Crystal record: Ta7Mo (I4/mmm)

The starting structure is a calculated one from the Alexandria database (agm003264807).

VASP relaxed the cell in r2SCAN, with PBE PAW potentials (Mo_sv, Ta_pv), a 450 eV cutoff, Gaussian smearing of 0.1 eV. A copy was also relaxed with PBEsol (VASP) and the machine-learned potential PET-OMat-S.

Computing times, on virtual CPUs of a shared AMD EPYC server
Method | k-points | One run
r2SCAN (VASP) | 8×8×8 | not given
r2SCAN (GPAW) | 8×8×8 | 5.9 min on 8 CPUs
PBEsol (VASP) | 8×8×8 | not given
r2SCAN+rVV10 (VASP) | 8×8×8 | not given
TM (VASP) | 8×8×8 | not given
PET-OMat-S | n/a | under 1 s on 1 CPU
PBEsol+DMFT (w2dynamics) | 8×8×8 | not given
One run is the wall time to compute the 8-atom cell from scratch, at fixed geometry with those k-points, plus any analysis of its bands, orbitals and charges, which differs between methods. DMFT's k-points and times are for primitive cells, which can have fewer atoms, and one run covers its bands and all the iterations of its loop.

The density of states is a broadened average over interpolated bands, and can be 20% or more from the value at the Fermi level itself. The k-mesh alone can make changes of about 3% in the density of states, so its trend here is hardly resolved.

Formation energy (eV/atom): r2SCAN gives −0.033, PBEsol gives −0.034, PET-OMat-S gives −0.035
Volume per atom (Å³): r2SCAN gives 17.74, PBEsol gives 17.33, PET-OMat-S gives 17.91
Bulk modulus (GPa): PET-OMat-S gives 191
Density of states at E_F (states/eV per atom): r2SCAN gives 1.15, PBEsol gives 1.19
Highest phonon at Γ (cm⁻¹): PBEsol gives 197, PET-OMat-S gives 180

It has no band gap in r2SCAN, and the states at the Fermi level are mainly Ta d. Dynamical mean-field theory (PBEsol+DMFT in w2dynamics; U = 3.2 eV and J = 0.53 eV on Mo d) describes the paramagnet at 600 K. Such results depend on U and J. The paramagnet is a Fermi liquid. It has a mass enhancement of 1.0 and no large unscreened d moment.

At 0 K, PBEsol finds no imaginary vibration at the zone centre.

The crystal is tetragonal (I4/mmm). Its primitive cell in fractional coordinates:
a, b, c = 4.648, 4.648, 7.346 Å; α, β, γ = 108.44°, 71.56°, 90°
Mo 0.5 0.5 0
Ta 0 0 0
Ta 0.2476 0.7524 0.5049
Ta 0.7524 0.2476 0.4951
Ta 0.6221 0.8779 0.7557
Ta 0.3779 0.1221 0.2443
Ta 0.1221 0.3779 0.7557
Ta 0.8779 0.6221 0.2443